Relaxed structures: Cr4GaAlC2

In Cr4GaAlC2, every Cr atom was replaced by Mn, Mo or W. Each began in the structure of Cr4GaAlC2, and the atoms and the lattice relaxed within its symmetry.

Mn4GaAlC2 (P-6m2), spin-polarized, relaxed in PBEsol (GPAW):
{"group": "P-6m2", "cell": {"a": 2.849, "c": 12.2}, "sites": [["Al", "1e", "2/3", "1/3", 0], ["C", "2g", 0, 0, 0.2512], ["Ga", "1d", "1/3", "2/3", 0.5], ["Mn", "2h", "1/3", "2/3", 0.1659], ["Mn", "2i", "2/3", "1/3", 0.3363]]}

W4GaAlC2 (P-6m2), held on the lattice of Cr4GaAlC2, relaxed in PBEsol (GPAW):
{"group": "P-6m2", "cell": {"a": 2.826, "c": 12.507}, "sites": [["Al", "1e", "2/3", "1/3", 0], ["C", "2g", 0, 0, 0.2496], ["Ga", "1d", "1/3", "2/3", 0.5], ["W", "2h", "1/3", "2/3", 0.1528], ["W", "2i", "2/3", "1/3", 0.3467]]}
